Relaxed structures: CoAl

The outermost plane of Al on both faces of a (110) film of CoAl was replaced by Ti, Ga or Pt. The film has 10 atoms in its cell. They relaxed, at the in-plane lattice that an earlier step gave it.

A (110) film of CoAl, about 10 Å thick, relaxed in PBE (VASP):
10
Lattice="2.8512 0 0 0 4.0321 0 0 0 21.0643" pbc="T T F"
Al 0 2.016 6.396
Co 1.426 0 6.582
Al 0 0 8.512
Co 1.426 2.016 8.531
Co 1.426 0 10.532
Al 0 2.016 10.532
Co 1.426 2.016 12.534
Al 0 0 12.553
Co 1.426 0 14.482
Al 0 2.016 14.669

A (110) film of CoAl, about 10 Å thick, with Ti for the outermost Al, relaxed in PBE (VASP):
10
Lattice="2.8512 0 0 0 4.0321 0 0 0 21.2729" pbc="T T F"
Ti 0 2.016 6.444
Co 1.426 0 6.668
Al 0 0 8.619
Co 1.426 2.016 8.566
Co 1.426 0 10.636
Al 0 2.016 10.636
Al 0 0 12.654
Co 1.426 2.016 12.707
Co 1.426 0 14.605
Ti 0 2.016 14.829

A (110) film of CoAl, about 10 Å thick, with Ga for the outermost Al, spin-polarized, relaxed in PBE (VASP):
10
Lattice="2.8512 0 0 0 4.0321 0 0 0 21.2729" pbc="T T F"
Ga 0 2.016 6.424
Co 1.426 0 6.682
Al 0 0 8.623
Co 1.426 2.016 8.636
Co 1.426 0 10.636
Al 0 2.016 10.636
Al 0 0 12.649
Co 1.426 2.016 12.637
Co 1.426 0 14.591
Ga 0 2.016 14.849

A (110) film of CoAl, about 10 Å thick, with Pt for the outermost Al, spin-polarized, relaxed in PBE (VASP):
10
Lattice="2.8512 0 0 0 4.0321 0 0 0 21.2729" pbc="T T F"
Co 1.426 0 6.52
Pt 0 2.016 6.51
Al 0 0 8.582
Co 1.426 2.016 8.642
Co 1.426 0 10.636
Al 0 2.016 10.636
Co 1.426 2.016 12.631
Al 0 0 12.691
Co 1.426 0 14.753
Pt 0 2.016 14.763
